Relaxed structures: La2Zn3Al6

Films of La2Zn3Al6 with (10-10) faces were cut to different thicknesses. Each has the bulk's composition, and bare surfaces. Indices refer to the conventional cell of the ordered crystal (P-62m). The in-plane lattice was held at the bulk's, and all atoms relaxed.

La2Zn3Al6 (P-62m), relaxed in PBEsol:
{"group": "P-62m", "cell": {"a": 7.719, "c": 4.208}, "sites": [["Al", "3f", 0, 0.698, 0], ["Al", "3g", 0, 0.195, 0.5], ["La", "2d", "1/3", "2/3", 0.5], ["Zn", "3f", 0, 0.3705, 0]]}

La2Zn3Al6 (P-62m), relaxed in r2SCAN+SOC:
{"group": "P-62m", "cell": {"a": 7.775, "c": 4.24}, "sites": [["Al", "3f", 0, 0.1936, 0], ["Al", "3g", 0, 0.6974, 0.5], ["La", "2c", "1/3", "2/3", 0], ["Zn", "3g", 0, 0.3685, 0.5]]}

The (10-10) surface of La2Zn3Al6 (P-62m), 6.7 Å film, relaxed in r2SCAN:
11
Lattice="7.7765 0 0 0 4.2387 0 0 0 17.9645" pbc="T T F"
Zn 2.339 2.119 6.385
La 0.048 0 6.74
Al 4.961 2.119 7.216
Al 3.147 0 7.55
Al 5.409 0 8.982
Al 1.7 2.119 8.982
Zn 6.892 2.119 8.982
Al 3.147 0 10.414
Al 4.961 2.119 10.749
La 0.048 0 11.225
Zn 2.339 2.119 11.579

The (10-10) surface of La2Zn3Al6 (P-62m), 6.7 Å film, relaxed in PBEsol:
11
Lattice="7.7185 0 0 0 4.2076 0 0 0 17.9645" pbc="T T F"
Zn 2.308 2.104 6.364
La 0.042 0 6.787
Al 4.942 2.104 7.194
Al 3.117 0 7.557
Al 5.38 0 8.982
Al 1.685 2.104 8.982
Zn 6.85 2.104 8.982
Al 3.117 0 10.408
Al 4.942 2.104 10.77
La 0.042 0 11.178
Zn 2.308 2.104 11.6

The (10-10) surface of La2Zn3Al6 (P-62m), 6.7 Å film, relaxed in r2SCAN+SOC:
11
Lattice="7.7752 0 0 0 4.2401 0 0 0 17.9645" pbc="T T F"
Zn 2.339 2.12 6.387
La 0.048 0 6.741
Al 4.96 2.12 7.216
Al 3.147 0 7.55
Al 5.408 0 8.982
Al 1.7 2.12 8.982
Zn 6.891 2.12 8.982
Al 3.147 0 10.414
Al 4.96 2.12 10.748
La 0.048 0 11.223
Zn 2.339 2.12 11.577

The (10-10) surface of La2Zn3Al6 (P-62m), 13.4 Å film, relaxed in r2SCAN:
22
Lattice="7.7765 0 0 0 4.2387 0 0 0 24.6596" pbc="T T F"
Zn 2.323 2.119 6.383
La 7.775 0 6.75
Al 4.916 2.119 7.139
Al 3.147 0 7.547
Al 1.616 2.119 8.949
Al 5.407 0 9.012
Zn 6.822 2.119 8.955
Al 3.134 0 10.255
Al 5.085 2.119 10.971
La 0.063 0 11.222
Zn 2.481 2.119 11.457
Zn 6.37 2.119 13.203
La 3.951 0 13.438
Al 1.197 2.119 13.689
Al 7.022 0 14.405
Al 1.519 0 15.647
Zn 2.934 2.119 15.705
Al 5.504 2.119 15.711
Al 7.036 0 17.113
Al 1.028 2.119 17.521
La 3.887 0 17.909
Zn 6.211 2.119 18.276

The (10-10) surface of La2Zn3Al6 (P-62m), 13.4 Å film, relaxed in PBEsol:
22
Lattice="7.7185 0 0 0 4.2076 0 0 0 24.6596" pbc="T T F"
Zn 2.285 2.104 6.386
La -0.001 0 6.848
Al 4.911 2.104 7.182
Al 3.143 0 7.531
Al 1.605 2.104 8.967
Zn 6.787 2.104 9.012
Al 5.378 0 9.057
Al 3.075 0 10.242
Al 5.041 2.104 10.991
La 0.057 0 11.255
Zn 2.451 2.104 11.465
Zn 6.311 2.104 13.194
La 3.916 0 13.404
Al 1.182 2.104 13.669
Al 6.935 0 14.417
Al 1.519 0 15.602
Zn 2.928 2.104 15.647
Al 5.464 2.104 15.693
Al 7.002 0 17.129
Al 1.052 2.104 17.478
La 3.858 0 17.812
Zn 6.144 2.104 18.274

The (10-10) surface of La2Zn3Al6 (P-62m), 13.4 Å film, relaxed in r2SCAN+SOC:
22
Lattice="7.7752 0 0 0 4.2401 0 0 0 24.6596" pbc="T T F"
Zn 2.323 2.12 6.385
La 7.774 0 6.753
Al 4.914 2.12 7.14
Al 3.146 0 7.549
Al 1.617 2.12 8.95
Al 5.406 0 9.014
Zn 6.82 2.12 8.955
Al 3.134 0 10.257
Al 5.085 2.12 10.972
La 0.063 0 11.221
Zn 2.482 2.12 11.458
Zn 6.369 2.12 13.202
La 3.951 0 13.439
Al 1.197 2.12 13.688
Al 7.021 0 14.403
Al 1.519 0 15.646
Zn 2.932 2.12 15.705
Al 5.504 2.12 15.71
Al 7.034 0 17.111
Al 1.027 2.12 17.519
La 3.886 0 17.906
Zn 6.21 2.12 18.275

The (10-10) surface of La2Zn3Al6 (P-62m), 20.1 Å film, relaxed in r2SCAN:
33
Lattice="7.7765 0 0 0 4.2387 0 0 0 31.3546" pbc="T T F"
Zn 2.317 2.119 6.344
La 7.768 0 6.737
Al 4.898 2.119 7.145
Al 3.144 0 7.522
Al 1.618 2.119 8.922
Zn 6.818 2.119 8.932
Al 5.399 0 9.005
Al 3.118 0 10.229
Al 5.074 2.119 10.957
La 0.045 0 11.216
Zn 2.474 2.119 11.43
Zn 6.36 2.119 13.191
La 3.91 0 13.442
Al 1.198 2.119 13.642
Al 7.041 0 14.376
Al 1.519 0 15.677
Zn 2.882 2.119 15.677
Al 5.437 2.119 15.677
Al 7.041 0 16.978
Al 1.198 2.119 17.712
La 3.91 0 17.912
Zn 6.36 2.119 18.164
Zn 2.474 2.119 19.925
La 0.045 0 20.139
Al 5.074 2.119 20.398
Al 3.118 0 21.126
Al 5.399 0 22.35
Al 1.618 2.119 22.432
Zn 6.818 2.119 22.423
Al 3.144 0 23.832
Al 4.898 2.119 24.21
La 7.768 0 24.618
Zn 2.317 2.119 25.011

The (10-10) surface of La2Zn3Al6 (P-62m), 20.1 Å film, relaxed in PBEsol:
33
Lattice="7.7185 0 0 0 4.2076 0 0 0 31.3546" pbc="T T F"
Zn 2.274 2.104 6.372
La 7.706 0 6.843
Al 4.882 2.104 7.208
Al 3.125 0 7.546
Al 1.607 2.104 8.967
Zn 6.783 2.104 9.003
Al 5.37 0 9.062
Al 3.076 0 10.257
Al 5.033 2.104 10.998
La 0.043 0 11.253
Zn 2.446 2.104 11.471
Zn 6.306 2.104 13.198
La 3.882 0 13.45
Al 1.189 2.104 13.661
Al 6.983 0 14.378
Al 1.522 0 15.677
Zn 2.879 2.104 15.677
Al 5.403 2.104 15.677
Al 6.983 0 16.977
Al 1.189 2.104 17.694
La 3.882 0 17.905
Zn 6.306 2.104 18.156
Zn 2.446 2.104 19.884
La 0.043 0 20.101
Al 5.033 2.104 20.356
Al 3.076 0 21.097
Al 5.37 0 22.292
Al 1.607 2.104 22.387
Zn 6.783 2.104 22.352
Al 3.125 0 23.809
Al 4.882 2.104 24.147
La 7.706 0 24.511
Zn 2.274 2.104 24.983

The (10-10) surface of La2Zn3Al6 (P-62m), 20.1 Å film, relaxed in r2SCAN+SOC:
33
Lattice="7.7752 0 0 0 4.2401 0 0 0 31.3546" pbc="T T F"
Zn 2.317 2.12 6.347
La 7.767 0 6.74
Al 4.898 2.12 7.146
Al 3.145 0 7.524
Al 1.618 2.12 8.924
Zn 6.816 2.12 8.934
Al 5.398 0 9.007
Al 3.117 0 10.23
Al 5.073 2.12 10.958
La 0.045 0 11.217
Zn 2.474 2.12 11.431
Zn 6.359 2.12 13.191
La 3.91 0 13.443
Al 1.197 2.12 13.642
Al 7.039 0 14.376
Al 1.518 0 15.677
Zn 2.881 2.12 15.677
Al 5.436 2.12 15.677
Al 7.039 0 16.978
Al 1.197 2.12 17.712
La 3.91 0 17.911
Zn 6.359 2.12 18.163
Zn 2.474 2.12 19.924
La 0.045 0 20.138
Al 5.073 2.12 20.396
Al 3.117 0 21.125
Al 5.398 0 22.348
Al 1.618 2.12 22.43
Zn 6.816 2.12 22.421
Al 3.145 0 23.831
Al 4.898 2.12 24.208
La 7.767 0 24.614
Zn 2.317 2.12 25.008
